Relaxed structures: LaMn12

The amount of Mo in LaMn12 was varied, by putting it in place of one Mn atom (14-fold site) in cells of 26 and 13 atoms. In each cell the atoms and the lattice relaxed.

Mo substituting for Mn (14-fold site) in LaMn12 (I4/mmm), 4.17% Mo, spin-polarized, relaxed in r2SCAN (doubtful):
26
Lattice="-4.5027 -4.5171 -2.5731 4.5027 -4.5171 -2.5731 -4.5027 -4.5391 7.7594" pbc="T T T"
La -4.398 -4.517 -2.573
Mo -1.179 -4.517 -2.573
Mn 1.306 -4.517 -2.573
Mn -2.041 -9.069 -2.519
Mn 0.006 -6.973 -2.512
Mn -2.283 -6.778 -1.278
Mn 2.256 -2.302 -1.276
Mn -0.014 -3.174 -0.065
Mn -3.349 -9.045 0.02
La -0.081 -9.045 0.02
Mn 0 -5.721 -0.047
Mn -2.461 -4.521 -0.04
Mn -4.478 -6.572 0.057
Mn -2.283 -11.313 1.318
Mn -2.238 -6.731 1.32
Mn -2.206 -2.286 1.294
Mn -2.041 -9.022 2.559
Mn 0.025 -7.001 2.556
Mn -1.401 -4.528 2.593
Mn -4.517 -10.399 2.678
Mn -4.503 -7.852 2.661
Mn -2.247 -11.271 3.889
Mn -2.206 -6.771 3.892
Mn -2.238 -2.325 3.867
Mn -4.497 -6.6 5.125
Mn -2.461 -4.535 5.227

Mo substituting for Mn (14-fold site) in LaMn12 (I4/mmm), 4.17% Mo, spin-polarized, relaxed in PBEsol (doubtful):
26
Lattice="-4.1791 -4.1834 -2.2782 4.1791 -4.1834 -2.2782 -4.1791 -4.1831 6.834" pbc="T T T"
Mn -1.952 -8.372 -2.265
Mn 0.01 -6.463 -2.267
Mo -1.114 -4.183 -2.278
Mn 1.208 -4.183 -2.278
La 4.177 -4.183 -2.278
Mn 2.078 -2.146 -1.156
Mn -2.112 -6.334 -1.115
Mn -3.07 -8.367 0
Mn -4.185 -6.123 0.007
Mn 0.003 -5.331 0.018
Mn -0.008 -3.093 0.017
Mn -2.255 -4.182 0.052
Mn -2.112 -10.399 1.115
Mn -2.092 -6.273 1.134
Mn 2.087 -6.277 1.143
Mn -2.081 -2.1 1.143
Mn -4.187 -9.457 2.261
Mn -1.952 -8.362 2.264
Mn -4.176 -7.219 2.26
Mn -0.005 -6.427 2.271
La -4.177 -4.183 2.278
Mn -1.089 -4.183 2.278
Mn -2.101 -10.404 3.433
Mn -2.081 -6.267 3.413
Mn -4.169 -6.087 4.544
Mn -2.255 -4.184 4.504

Mo substituting for Mn (14-fold site) in LaMn12 (I4/mmm), 8.33% Mo, spin-polarized, relaxed in PBEsol (doubtful):
13
Lattice="0 0 4.5891 4.1794 4.2109 -2.2946 -4.1794 4.2109 -2.2946" pbc="T T T"
Mo -1.108 4.211 -2.295
Mn 1.203 4.211 -2.295
La 4.174 4.211 -2.295
Mn 0.012 6.494 -2.295
Mn 2.076 2.155 -1.161
Mn 2.076 6.267 -1.161
Mn -0.001 3.097 0
Mn -2.289 4.211 0
Mn 2.235 4.211 0
Mn -0.001 5.325 0
Mn 2.076 2.155 1.161
Mn 2.076 6.267 1.161
Mn 0.012 1.928 2.295
